Trigonal ZrNiSi4 from first principles

This crystal was built from TiNiSi4 (R-3m; itself made from NiSi2 by substitution) by replacing Ti by Zr.

How was it computed?
VASP relaxed the cell in PBEsol, with PBE PAW potentials (Si, Ni, Zr_sv), a 500 eV cutoff, Gaussian smearing of 0.1 eV. A copy was also relaxed with the machine-learned potential PET-OMat-S.

Computing times, on virtual CPUs of a shared server
Method | k-points | One run
PBEsol (VASP) | 11×11×11 | 2.3 min on 4 CPUs
PET-OMat-S | n/a | under 1 s on 1 CPU
One run is the wall time to compute the 6-atom cell from scratch, at fixed geometry with those k-points, plus any analysis of its bands, orbitals and charges, which differs between methods.

The density of states is a broadened average over interpolated bands, and can be 20% or more from the value at the Fermi level itself. The properties listed below are for a state with no moment on Ni.

Where are the atoms?
The crystal is trigonal, R-3m (No. 166, hexagonal axes), with a = 3.676 Å, c = 23.729 Å. Its sites are Si 6c (0, 0, 0.0956), 6c (0, 0, 0.3771); Zr 3b (0, 0, 1/2); Ni 3a (0, 0, 0).

What is known of its stability?
At 0 K, PET-OMat-S finds no imaginary vibration in a supercell of 24 atoms.

What does the calculation predict?
Method | Formation energy (eV/atom) | Volume per atom (Å³) | Bulk modulus (GPa) | Density of states at E_F (states/eV per atom)
PBEsol | −0.486 | 15.43 | n/a | 0.27
PET-OMat-S | −0.395 | 15.88 | 121 | n/a

It has no band gap in PBEsol, and the states at the Fermi level are mainly Zr d and Si p.